Cd4Pt4SiGe3 (Pm)

Cd4Pt4SiGe3 was modelled from MgPtSi (Pnma) by replacing Mg by Cd, then replacing 75% of the Si by Ge in an ordered pattern.

r2SCAN: meta-GGA DFT (VASP), gave the structure
PBEsol: plane-wave DFT (GPAW), relaxed for itself
PET-OMAD-S: machine-learned potential, relaxed for itself

Computing times, on virtual CPUs of a shared Intel Xeon server
Method | k-points | One run
r2SCAN (VASP) | 5×8×4 | not given
r2SCAN (GPAW) | 5×8×4 | 5.6 min on 8 CPUs
PBEsol (GPAW) | 5×8×4 | 2.3 min on 6 CPUs
r2SCAN+rVV10 (VASP) | 5×8×4 | not given
OFR2 (VASP) | 5×8×4 | not given
PET-OMAD-S | n/a | under 1 s on 1 CPU
One run is the wall time to compute the 12-atom cell from scratch, at fixed geometry with those k-points, plus any analysis of its bands, orbitals and charges, which differs between methods.

The density of states is a broadened average over interpolated bands, and can be 20% or more from the value at the Fermi level itself. The k-mesh alone can make changes of about 3% in the density of states, so its trend here is hardly resolved.

The crystal is monoclinic, Pm (No. 6), with a = 6.758 Å, b = 3.871 Å, c = 8.119 Å, β = 90.4°. Its sites are Cd 1a (0.474, 0, 0.659), 1b (0.523, 1/2, 0.342), 1b (0.029, 1/2, 0.155), 1a (0.968, 0, 0.840); Si 1a (0.848, 0, 0.439); Ge 1b (0.155, 1/2, 0.564), 1b (0.658, 1/2, 0.940), 1a (0.349, 0, 0.064); Pt 1a (0.720, 0, 0.150), 1b (0.288, 1/2, 0.862), 1b (0.788, 1/2, 0.619), 1a (0.201, 0, 0.365).

Property | r2SCAN | PBEsol | PET-OMAD-S
Formation energy (eV/atom) | −0.347 | −0.357 | −0.366
Volume per atom (Å³) | 17.70 | 17.25 | 17.20
Bulk modulus (GPa) | n/a | n/a | 121
Density of states within 0.4 eV of E_F (states/eV per atom) | 0.31 | 0.32 | n/a

It has no band gap in r2SCAN.

At 0 K, PET-OMAD-S finds it unstable, with imaginary vibration in a supercell of 24 atoms (down to 27i cm⁻¹).